Relaxed structures from a DFT study of ZnO (P63mc) with Hf on 1.39% of the Zn sites (5.9×10²⁰ cm⁻³); periodic array of neutral dopants, at the undoped r2SCAN lattice

They can include metastable forms, forms that only their symmetry keeps from distorting, and reference structures, such as a clean host or a free molecule. Many lattices were held, and may come from another functional.

A doped cell (1 Hf, 72 O and 71 Zn atoms), relaxed in r2SCAN on the undoped crystal's lattice:
144
Lattice="-9.7064 -5.604 0 -9.7064 5.604 0 0 0 -15.6349" pbc="T T T"
Zn -13.007 -3.655 -15.623
Zn -9.642 -3.655 -15.623
Zn -17.692 -0.919 -15.623
Zn -4.956 -0.919 -15.623
Zn -12.98 1.771 -15.623
Zn -9.668 1.771 -15.623
O -1.618 -0.934 -13.768
O -9.711 -3.746 -13.668
O -6.472 -3.736 -13.664
O -14.56 -0.934 -13.668
O -11.324 -0.933 -13.664
O -8.089 -0.934 -13.668
O -4.843 -0.933 -13.668
O -12.936 1.876 -13.668
O -9.713 1.876 -13.668
O -6.47 1.868 -13.664
O -3.231 1.858 -13.668
O -8.099 4.671 -13.668
Zn -8.081 -4.666 -13.007
Zn -11.324 -4.607 -12.974
Zn -16.17 -1.87 -13.018
Zn -12.944 -1.861 -13.018
Zn -9.705 -1.861 -13.018
Zn -6.478 -1.87 -13.018
Zn -3.29 -1.9 -12.974
Zn -14.565 0.929 -13.018
Zn -11.324 0.925 -13.007
Zn -8.083 0.929 -13.018
Zn -4.861 0.938 -13.007
Zn -9.652 3.704 -12.974
O -12.941 -1.877 -11.052
O -9.707 -1.877 -11.052
O -6.463 -1.864 -11.052
O -14.553 0.939 -11.052
O -8.096 0.939 -11.052
O -6.479 3.74 -11.052
O -8.093 -4.673 -11.044
O -3.222 -1.86 -11.042
O -11.324 0.939 -11.044
O -4.849 0.931 -11.044
O -1.618 0.919 -11.042
O -9.72 3.744 -11.042
Zn -9.705 -3.737 -10.397
Zn -6.469 -3.735 -10.422
Zn -17.795 -0.932 -10.397
Zn -14.56 -0.934 -10.425
Zn -11.324 -0.936 -10.422
Zn -8.089 -0.934 -10.425
Zn -4.854 -0.932 -10.397
Zn -1.618 -0.934 -10.363
Zn -12.941 1.867 -10.397
Zn -9.708 1.867 -10.397
Zn -6.472 1.869 -10.422
Zn -3.237 1.867 -10.397
O -6.474 -3.738 -8.45
O -14.56 -0.934 -8.452
O -11.324 -0.93 -8.45
O -8.089 -0.934 -8.452
O -6.468 1.866 -8.45
O -9.716 -3.741 -8.428
O -4.844 -0.94 -8.428
O -1.618 -0.934 -8.4
O -12.942 1.879 -8.428
O -9.706 1.879 -8.428
O -3.225 1.863 -8.428
O -8.098 4.664 -8.428
Zn -8.088 -4.669 -7.823
Zn -12.941 -1.863 -7.829
Zn -9.707 -1.863 -7.829
Zn -6.475 -1.871 -7.829
Zn -3.235 -1.868 -7.774
Zn -14.564 0.932 -7.829
Zn -11.324 0.933 -7.823
Zn -8.084 0.932 -7.829
Zn -4.854 0.935 -7.823
Zn -1.618 0.933 -7.774
Zn -9.707 3.736 -7.774
Zn -6.467 3.733 -7.829
O -12.941 -1.866 -5.85
O -9.707 -1.866 -5.85
O -6.473 -1.87 -5.85
O -14.562 0.933 -5.85
O -8.086 0.933 -5.85
O -6.469 3.734 -5.85
O -8.085 -4.668 -5.843
O -3.227 -1.863 -5.781
O -11.324 0.93 -5.843
O -4.857 0.936 -5.843
O -1.618 0.924 -5.781
O -9.715 3.741 -5.781
Zn -12.96 -3.723 -5.235
Zn -9.689 -3.723 -5.235
Zn -6.467 -3.734 -5.234
Zn -17.775 -0.925 -5.235
Zn -14.56 -0.934 -5.24
Zn -11.324 -0.939 -5.234
Zn -8.089 -0.934 -5.24
Zn -4.873 -0.925 -5.235
Zn -1.618 -0.934 -5.158
Zn -12.944 1.846 -5.235
Zn -9.704 1.846 -5.235
Zn -6.475 1.87 -5.234
O -6.471 -3.736 -3.251
O -14.56 -0.934 -3.258
O -11.324 -0.934 -3.251
O -8.089 -0.934 -3.258
O -6.471 1.868 -3.251
O -12.96 -3.721 -3.239
O -9.688 -3.721 -3.239
O -17.773 -0.926 -3.239
O -4.876 -0.926 -3.239
O -12.946 1.844 -3.239
O -9.702 1.844 -3.239
O -1.618 -0.934 -3.073
Zn -11.324 -4.594 -2.723
Zn -3.301 -1.906 -2.723
Zn -9.641 3.698 -2.723
Zn -8.077 -4.663 -2.627
Zn -16.156 -1.877 -2.637
Zn -6.492 -1.877 -2.637
Zn -12.945 -1.845 -2.637
Zn -9.703 -1.845 -2.637
Zn -14.578 0.92 -2.637
Zn -11.324 0.92 -2.627
Zn -8.07 0.92 -2.637
Zn -4.865 0.941 -2.627
O -6.49 -1.889 -0.652
O -12.933 -1.841 -0.652
O -9.715 -1.841 -0.652
O -14.587 0.928 -0.652
O -8.061 0.928 -0.652
O -6.452 3.715 -0.652
O -11.324 -4.652 -0.633
O -8.114 -4.685 -0.64
O -3.251 -1.877 -0.633
O -4.828 0.919 -0.64
O -11.324 0.963 -0.64
O -9.691 3.727 -0.633
Hf -1.618 -0.934 -0.098
Zn -6.486 -3.745 0.001
Zn -14.56 -0.934 -0.004
Zn -11.324 -0.916 0.001
Zn -8.089 -0.934 -0.004
Zn -6.456 1.859 0.001
